Relaxed structures: La2PtPdP2

In La2PtPdP2, every Pd atom was replaced by Cu or Rh. Each began in the structure of La2PtPdP2, and the atoms and the lattice relaxed within its symmetry.

La2PtPdP2 (P-6m2), relaxed in optB86b-vdW (VASP):
{"group": "P-6m2", "cell": {"a": 4.25, "c": 8.022}, "sites": [["La", "2i", "2/3", "1/3", 0.2492], ["P", "1b", 0, 0, 0.5], ["P", "1c", "1/3", "2/3", 0], ["Pd", "1a", 0, 0, 0], ["Pt", "1d", "1/3", "2/3", 0.5]]}

La2PtPdP2 (P-6m2), relaxed in rMS-RPBEl (VASP):
{"group": "P-6m2", "cell": {"a": 4.229, "c": 8.149}, "sites": [["La", "2i", "2/3", "1/3", 0.2497], ["P", "1b", 0, 0, 0.5], ["P", "1c", "1/3", "2/3", 0], ["Pd", "1a", 0, 0, 0], ["Pt", "1d", "1/3", "2/3", 0.5]]}

La2PtPdP2 (P-6m2), relaxed in MS2 (VASP):
{"group": "P-6m2", "cell": {"a": 4.229, "c": 8.039}, "sites": [["La", "2i", "2/3", "1/3", 0.2497], ["P", "1b", 0, 0, 0.5], ["P", "1c", "1/3", "2/3", 0], ["Pd", "1a", 0, 0, 0], ["Pt", "1d", "1/3", "2/3", 0.5]]}

La2PtCuP2 (P-6m2), relaxed in PBEsol (our DFT code):
{"group": "P-6m2", "cell": {"a": 4.096, "c": 8.338}, "sites": [["Cu", "1a", 0, 0, 0], ["La", "2i", "2/3", "1/3", 0.2537], ["P", "1b", 0, 0, 0.5], ["P", "1c", "1/3", "2/3", 0], ["Pt", "1d", "1/3", "2/3", 0.5]]}

La2PtCuP2 (P-6m2), relaxed in optB86b-vdW (VASP):
{"group": "P-6m2", "cell": {"a": 4.142, "c": 8.334}, "sites": [["Cu", "1a", 0, 0, 0], ["La", "2i", "2/3", "1/3", 0.2549], ["P", "1b", 0, 0, 0.5], ["P", "1c", "1/3", "2/3", 0], ["Pt", "1d", "1/3", "2/3", 0.5]]}

La2PtCuP2 (P-6m2), relaxed in rMS-RPBEl (VASP):
{"group": "P-6m2", "cell": {"a": 4.127, "c": 8.444}, "sites": [["Cu", "1a", 0, 0, 0], ["La", "2i", "2/3", "1/3", 0.2557], ["P", "1b", 0, 0, 0.5], ["P", "1c", "1/3", "2/3", 0], ["Pt", "1d", "1/3", "2/3", 0.5]]}

La2PtRhP2 (P-6m2), relaxed in optB86b-vdW (VASP):
{"group": "P-6m2", "cell": {"a": 4.177, "c": 8.219}, "sites": [["La", "2i", "2/3", "1/3", 0.2435], ["P", "1b", 0, 0, 0.5], ["P", "1c", "1/3", "2/3", 0], ["Pt", "1d", "1/3", "2/3", 0.5], ["Rh", "1a", 0, 0, 0]]}

La2PtRhP2 (P-6m2), relaxed in rMS-RPBEl (VASP):
{"group": "P-6m2", "cell": {"a": 4.162, "c": 8.321}, "sites": [["La", "2i", "2/3", "1/3", 0.2437], ["P", "1b", 0, 0, 0.5], ["P", "1c", "1/3", "2/3", 0], ["Pt", "1d", "1/3", "2/3", 0.5], ["Rh", "1a", 0, 0, 0]]}

La2PtRhP2 (P-6m2), relaxed in MS2 (VASP):
{"group": "P-6m2", "cell": {"a": 4.161, "c": 8.207}, "sites": [["La", "2i", "2/3", "1/3", 0.2439], ["P", "1b", 0, 0, 0.5], ["P", "1c", "1/3", "2/3", 0], ["Pt", "1d", "1/3", "2/3", 0.5], ["Rh", "1a", 0, 0, 0]]}
